Relaxed structures: WTiGe2

In WTiGe2, every Ti atom was replaced by Zr or Nb. Each began in the structure of WTiGe2, and the atoms and the lattice relaxed within its symmetry.

WTiGe2 (P-6m2), relaxed in PBEsol (our DFT code):
{"group": "P-6m2", "cell": {"a": 2.994, "c": 8.005}, "sites": [["Ge", "2h", "1/3", "2/3", 0.2465], ["Ti", "1b", 0, 0, 0.5], ["W", "1a", 0, 0, 0]]}

WTiGe2 (P-6m2), relaxed in vdW-DF3-opt2 (Quantum ESPRESSO):
{"group": "P-6m2", "cell": {"a": 3.022, "c": 7.996}, "sites": [["Ge", "2g", 0, 0, 0.2464], ["Ti", "1f", "2/3", "1/3", 0.5], ["W", "1e", "2/3", "1/3", 0]]}

WTiGe2 (P-6m2), relaxed in LDA (Quantum ESPRESSO):
{"group": "P-6m2", "cell": {"a": 2.976, "c": 7.926}, "sites": [["Ge", "2g", 0, 0, 0.2472], ["Ti", "1f", "2/3", "1/3", 0.5], ["W", "1e", "2/3", "1/3", 0]]}

WTiGe2 (P-6m2), relaxed in r2SCAN+SOC (our DFT code):
{"group": "P-6m2", "cell": {"a": 3.032, "c": 7.962}, "sites": [["Ge", "2g", 0, 0, 0.2452], ["Ti", "1f", "2/3", "1/3", 0.5], ["W", "1e", "2/3", "1/3", 0]]}

WTiGe2 (P-6m2), relaxed in optB88-vdW (SIESTA):
{"group": "P-6m2", "cell": {"a": 3.062, "c": 8.064}, "sites": [["Ge", "2g", 0, 0, 0.2466], ["Ti", "1f", "2/3", "1/3", 0.5], ["W", "1e", "2/3", "1/3", 0]]}

WZrGe2 (P-6m2), relaxed in r2SCAN (our DFT code):
{"group": "P-6m2", "cell": {"a": 3.139, "c": 8.193}, "sites": [["Ge", "2g", 0, 0, 0.231], ["W", "1e", "2/3", "1/3", 0], ["Zr", "1f", "2/3", "1/3", 0.5]]}

WZrGe2 (P-6m2), relaxed in PBEsol (our DFT code):
{"group": "P-6m2", "cell": {"a": 3.081, "c": 8.287}, "sites": [["Ge", "2h", "1/3", "2/3", 0.2327], ["W", "1a", 0, 0, 0], ["Zr", "1b", 0, 0, 0.5]]}

WZrGe2 (P-6m2), relaxed in vdW-DF3-opt2 (Quantum ESPRESSO):
{"group": "P-6m2", "cell": {"a": 3.111, "c": 8.279}, "sites": [["Ge", "2g", 0, 0, 0.2324], ["W", "1e", "2/3", "1/3", 0], ["Zr", "1f", "2/3", "1/3", 0.5]]}

WZrGe2 (P-6m2), relaxed in LDA (Quantum ESPRESSO):
{"group": "P-6m2", "cell": {"a": 3.064, "c": 8.213}, "sites": [["Ge", "2g", 0, 0, 0.2328], ["W", "1e", "2/3", "1/3", 0], ["Zr", "1f", "2/3", "1/3", 0.5]]}

WZrGe2 (P-6m2), relaxed in r2SCAN+SOC (our DFT code):
{"group": "P-6m2", "cell": {"a": 3.142, "c": 8.181}, "sites": [["Ge", "2g", 0, 0, 0.2309], ["W", "1e", "2/3", "1/3", 0], ["Zr", "1f", "2/3", "1/3", 0.5]]}

WZrGe2 (P-6m2), relaxed in optB88-vdW (SIESTA):
{"group": "P-6m2", "cell": {"a": 3.152, "c": 8.351}, "sites": [["Ge", "2g", 0, 0, 0.2322], ["W", "1e", "2/3", "1/3", 0], ["Zr", "1f", "2/3", "1/3", 0.5]]}

WNbGe2 (P-6m2), relaxed in r2SCAN (our DFT code):
{"group": "P-6m2", "cell": {"a": 3.166, "c": 7.584}, "sites": [["Ge", "2g", 0, 0, 0.2418], ["Nb", "1f", "2/3", "1/3", 0.5], ["W", "1e", "2/3", "1/3", 0]]}

WNbGe2 (P-6m2), relaxed in PBEsol (our DFT code):
{"group": "P-6m2", "cell": {"a": 3.089, "c": 7.772}, "sites": [["Ge", "2g", 0, 0, 0.2427], ["Nb", "1f", "2/3", "1/3", 0.5], ["W", "1e", "2/3", "1/3", 0]]}

WNbGe2 (P-6m2), relaxed in vdW-DF3-opt2 (Quantum ESPRESSO):
{"group": "P-6m2", "cell": {"a": 3.138, "c": 7.682}, "sites": [["Ge", "2g", 0, 0, 0.2428], ["Nb", "1f", "2/3", "1/3", 0.5], ["W", "1e", "2/3", "1/3", 0]]}

WNbGe2 (P-6m2), relaxed in LDA (Quantum ESPRESSO):
{"group": "P-6m2", "cell": {"a": 3.082, "c": 7.669}, "sites": [["Ge", "2g", 0, 0, 0.2428], ["Nb", "1f", "2/3", "1/3", 0.5], ["W", "1e", "2/3", "1/3", 0]]}

WNbGe2 (P-6m2), relaxed in r2SCAN+SOC (our DFT code):
{"group": "P-6m2", "cell": {"a": 3.159, "c": 7.612}, "sites": [["Ge", "2g", 0, 0, 0.2419], ["Nb", "1f", "2/3", "1/3", 0.5], ["W", "1e", "2/3", "1/3", 0]]}

WNbGe2 (P-6m2), relaxed in optB88-vdW (SIESTA):
{"group": "P-6m2", "cell": {"a": 3.193, "c": 7.682}, "sites": [["Ge", "2g", 0, 0, 0.243], ["Nb", "1f", "2/3", "1/3", 0.5], ["W", "1e", "2/3", "1/3", 0]]}

WZrGe2 (P-6m2), held on the lattice of WTiGe2, relaxed in r2SCAN (our DFT code):
{"group": "P-6m2", "cell": {"a": 3.03, "c": 7.969}, "sites": [["Ge", "2g", 0, 0, 0.2346], ["W", "1e", "2/3", "1/3", 0], ["Zr", "1f", "2/3", "1/3", 0.5]]}

WZrGe2 (P-6m2), held on the lattice of WTiGe2, relaxed in PBEsol (our DFT code):
{"group": "P-6m2", "cell": {"a": 2.994, "c": 8.005}, "sites": [["Ge", "2h", "1/3", "2/3", 0.2359], ["W", "1a", 0, 0, 0], ["Zr", "1b", 0, 0, 0.5]]}

WZrGe2 (P-6m2), held on the lattice of WTiGe2, relaxed in vdW-DF3-opt2 (Quantum ESPRESSO):
{"group": "P-6m2", "cell": {"a": 3.023, "c": 7.996}, "sites": [["Ge", "2g", 0, 0, 0.2355], ["W", "1e", "2/3", "1/3", 0], ["Zr", "1f", "2/3", "1/3", 0.5]]}

WZrGe2 (P-6m2), held on the lattice of WTiGe2, relaxed in LDA (Quantum ESPRESSO):
{"group": "P-6m2", "cell": {"a": 2.976, "c": 7.925}, "sites": [["Ge", "2g", 0, 0, 0.236], ["W", "1e", "2/3", "1/3", 0], ["Zr", "1f", "2/3", "1/3", 0.5]]}

WZrGe2 (P-6m2), held on the lattice of WTiGe2, relaxed in r2SCAN+SOC (our DFT code):
{"group": "P-6m2", "cell": {"a": 3.032, "c": 7.961}, "sites": [["Ge", "2g", 0, 0, 0.2344], ["W", "1e", "2/3", "1/3", 0], ["Zr", "1f", "2/3", "1/3", 0.5]]}

WZrGe2 (P-6m2), held on the lattice of WTiGe2, relaxed in optB88-vdW (SIESTA):
{"group": "P-6m2", "cell": {"a": 3.061, "c": 8.071}, "sites": [["Ge", "2g", 0, 0, 0.2354], ["W", "1e", "2/3", "1/3", 0], ["Zr", "1f", "2/3", "1/3", 0.5]]}
